Relaxed structures: Bi2Te3

Sheets with different numbers of (0001) layers were taken from layered Bi2Te3, stacked as in the bulk. Each sheet stands free in vacuum, and its atoms and in-plane lattice relaxed.

Bi2Te3 (R-3m), relaxed in PBE+D3(BJ) (GPAW):
{"group": "R-3m", "cell": {"a": 4.38, "c": 30.182}, "sites": [["Bi", "6c", 0, 0, 0.4002], ["Te", "3a", 0, 0, 0], ["Te", "6c", 0, 0, 0.209]]}
